Relaxed structures: Zr3NiO

In Zr3NiO, a fraction x of the O atoms was replaced by N. Every composition used one cell of 10 atoms with 2 of these sites, and the atoms and the lattice relaxed.

Zr3NiO (Cmcm), relaxed in MS-B86bl (VASP):
{"group": "Cmcm", "cell": {"a": 3.343, "b": 10.924, "c": 8.794}, "sites": [["Ni", "4c", 0, 0.245, 0.25], ["O", "4a", 0, 0, 0], ["Zr", "4c", 0, 0.066, 0.75], ["Zr", "8f", 0, 0.3646, 0.5598]]}

Zr6Ni2ON (C2/m), relaxed in PBEsol (our DFT code):
{"group": "C2/m", "cell": {"a": 10.881, "b": 3.299, "c": 8.725, "beta": 90.06}, "sites": [["N", "2a", 0, 0, 0], ["Ni", "4i", 0.247, 0, 0.7461], ["O", "2c", 0, 0, 0.5], ["Zr", "4i", 0.0636, 0, 0.2467], ["Zr", "4i", 0.1326, 0.5, 0.9402], ["Zr", "4i", 0.1347, 0.5, 0.559]]}

Zr6Ni2ON (C2/m), relaxed in r2SCAN+rVV10 (our DFT code):
{"group": "C2/m", "cell": {"a": 10.98, "b": 3.316, "c": 8.769, "beta": 90.09}, "sites": [["N", "2a", 0, 0, 0], ["Ni", "4i", 0.2469, 0, 0.7463], ["O", "2c", 0, 0, 0.5], ["Zr", "4i", 0.0645, 0, 0.2471], ["Zr", "4i", 0.1325, 0.5, 0.9392], ["Zr", "4i", 0.1352, 0.5, 0.5602]]}

Zr6Ni2ON (C2/m), relaxed in MS-B86bl (VASP):
{"group": "C2/m", "cell": {"a": 10.988, "b": 3.328, "c": 8.806, "beta": 90.08}, "sites": [["N", "2a", 0, 0, 0], ["Ni", "4i", 0.2464, 0, 0.7461], ["O", "2c", 0, 0, 0.5], ["Zr", "4i", 0.0648, 0, 0.2464], ["Zr", "4i", 0.1324, 0.5, 0.9393], ["Zr", "4i", 0.1353, 0.5, 0.5602]]}

Zr6Ni2ON (C2/m), relaxed in HSE06 (our DFT code):
{"group": "C2/m", "cell": {"a": 10.989, "b": 3.308, "c": 8.784, "beta": 90.01}, "sites": [["N", "2a", 0, 0, 0], ["Ni", "4i", 0.245, 0, 0.2545], ["O", "2c", 0, 0, 0.5], ["Zr", "4i", 0.0652, 0, 0.7536], ["Zr", "4i", 0.1311, 0.5, 0.0616], ["Zr", "4i", 0.1336, 0.5, 0.4394]]}

Zr3NiN (Cmcm), relaxed in PBEsol (our DFT code):
{"group": "Cmcm", "cell": {"a": 3.286, "b": 10.961, "c": 8.722}, "sites": [["N", "4a", 0, 0, 0], ["Ni", "4c", 0, 0.2493, 0.25], ["Zr", "4c", 0, 0.0637, 0.75], ["Zr", "8f", 0, 0.3681, 0.5604]]}

Zr3NiN (Cmcm), relaxed in r2SCAN+rVV10 (our DFT code):
{"group": "Cmcm", "cell": {"a": 3.304, "b": 11.059, "c": 8.772}, "sites": [["N", "4a", 0, 0, 0], ["Ni", "4c", 0, 0.2491, 0.25], ["Zr", "4c", 0, 0.0647, 0.75], ["Zr", "8f", 0, 0.3682, 0.5615]]}

Zr3NiN (Cmcm), relaxed in HSE06 (our DFT code):
{"group": "Cmcm", "cell": {"a": 3.294, "b": 11.076, "c": 8.779}, "sites": [["N", "4a", 0, 0, 0], ["Ni", "4c", 0, 0.2477, 0.25], ["Zr", "4c", 0, 0.0652, 0.75], ["Zr", "8f", 0, 0.3695, 0.5623]]}
